Relaxed structures: Zr2NbCN2

Films of Zr2NbCN2 were cut with (001) or (110) faces. Each has the bulk's composition, and bare surfaces. Indices refer to the conventional cell of the ordered crystal (I4/mmm). The in-plane lattice was held at the bulk's, and all atoms relaxed.

Zr2NbCN2 (I4/mmm), relaxed in r2SCAN:
{"group": "I4/mmm", "cell": {"a": 3.209, "c": 13.809}, "sites": [["C", "2a", 0, 0, 0], ["N", "4e", 0, 0, 0.3321], ["Nb", "2b", 0, 0, 0.5], ["Zr", "4e", 0, 0, 0.1614]]}

Zr2NbCN2 (I4/mmm), relaxed in PBEsol:
{"group": "I4/mmm", "cell": {"a": 3.189, "c": 13.662}, "sites": [["C", "2a", 0, 0, 0], ["N", "4e", 0, 0, 0.3329], ["Nb", "2b", 0, 0, 0.5], ["Zr", "4e", 0, 0, 0.1627]]}

Zr2NbCN2 (I4/mmm), relaxed in r2SCAN+rVV10:
{"group": "I4/mmm", "cell": {"a": 3.204, "c": 13.774}, "sites": [["C", "2a", 0, 0, 0], ["N", "4e", 0, 0, 0.3321], ["Nb", "2b", 0, 0, 0.5], ["Zr", "4e", 0, 0, 0.1617]]}

The (001) surface of Zr2NbCN2 (I4/mmm), 13.7 Å film, relaxed in r2SCAN:
12
Lattice="3.2092 0 0 0 3.2092 0 0 0 24.3957" pbc="T T F"
N 0 0 6.425
Zr 1.605 1.605 6.572
C 1.605 1.605 8.715
Nb 0 0 8.785
Zr 1.605 1.605 10.979
N 0 0 11.08
N 1.605 1.605 13.315
Zr 0 0 13.417
Nb 1.605 1.605 15.61
C 0 0 15.68
Zr 0 0 17.823
N 1.605 1.605 17.971

The (001) surface of Zr2NbCN2 (I4/mmm), 13.7 Å film, relaxed in PBEsol:
12
Lattice="3.1887 0 0 0 3.1887 0 0 0 24.3957" pbc="T T F"
N 0 0 6.482
Zr 1.594 1.594 6.621
Nb 0 0 8.819
C 1.594 1.594 8.754
Zr 1.594 1.594 11.005
N 0 0 11.08
N 1.594 1.594 13.316
Zr 0 0 13.391
C 0 0 15.641
Nb 1.594 1.594 15.577
Zr 0 0 17.774
N 1.594 1.594 17.914

The (001) surface of Zr2NbCN2 (I4/mmm), 13.7 Å film, relaxed in r2SCAN+rVV10:
12
Lattice="3.204 0 0 0 3.204 0 0 0 24.3957" pbc="T T F"
N 0 0 6.436
Zr 1.602 1.602 6.581
C 1.602 1.602 8.722
Nb 0 0 8.795
Zr 1.602 1.602 10.984
N 0 0 11.083
N 1.602 1.602 13.312
Zr 0 0 13.412
Nb 1.602 1.602 15.601
C 0 0 15.674
Zr 0 0 17.815
N 1.602 1.602 17.96

The (110) surface of Zr2NbCN2 (I4/mmm), 9.0 Å film, relaxed in r2SCAN:
24
Lattice="4.5384 0 0 -2.2692 6.9044 0 0 0 19.7643" pbc="T T F"
C 2.269 0 6.419
N 0 2.304 6.475
N 2.269 4.6 6.475
Zr 2.269 2.249 6.562
Zr 0 4.656 6.562
Nb 0 0 6.674
C 0 0 8.713
N 2.269 2.315 8.689
N 0 4.59 8.689
Zr 0 2.24 8.777
Zr 2.269 4.664 8.777
Nb 2.269 0 8.854
Nb 0 0 10.91
Zr 2.269 2.24 10.987
Zr 0 4.664 10.987
C 2.269 0 11.051
N 0 2.315 11.075
N 2.269 4.59 11.075
Nb 2.269 0 13.09
Zr 0 2.249 13.202
Zr 2.269 4.656 13.202
C 0 0 13.345
N 2.269 2.304 13.289
N 0 4.6 13.289

The (110) surface of Zr2NbCN2 (I4/mmm), 9.0 Å film, relaxed in PBEsol:
24
Lattice="4.5095 0 0 -2.2548 6.8309 0 0 0 19.7643" pbc="T T F"
C 2.255 0 6.454
N 0 2.267 6.483
N 2.255 4.564 6.483
Zr 2.255 2.24 6.582
Zr 0 4.591 6.582
Nb 0 0 6.692
C 0 0 8.735
N 2.255 2.274 8.701
N 0 4.557 8.701
Nb 2.255 0 8.841
Zr 0 2.232 8.784
Zr 2.255 4.599 8.784
Nb 0 0 10.923
C 2.255 0 11.03
Zr 2.255 2.232 10.981
Zr 0 4.599 10.981
N 0 2.274 11.063
N 2.255 4.557 11.063
Nb 2.255 0 13.072
Zr 0 2.24 13.182
Zr 2.255 4.591 13.182
C 0 0 13.311
N 2.255 2.267 13.282
N 0 4.564 13.282

The (110) surface of Zr2NbCN2 (I4/mmm), 9.0 Å film, relaxed in r2SCAN+rVV10:
24
Lattice="4.5311 0 0 -2.2656 6.8873 0 0 0 19.7643" pbc="T T F"
C 2.266 0 6.422
N 0 2.298 6.478
N 2.266 4.589 6.478
Zr 2.266 2.246 6.564
Zr 0 4.642 6.564
Nb 0 0 6.676
C 0 0 8.715
N 2.266 2.309 8.691
N 0 4.579 8.691
Zr 0 2.238 8.78
Zr 2.266 4.65 8.78
Nb 2.266 0 8.853
Nb 0 0 10.911
C 2.266 0 11.049
Zr 2.266 2.238 10.984
Zr 0 4.65 10.984
N 0 2.309 11.073
N 2.266 4.579 11.073
Nb 2.266 0 13.088
Zr 0 2.246 13.2
Zr 2.266 4.642 13.2
C 0 0 13.342
N 2.266 2.298 13.286
N 0 4.589 13.286
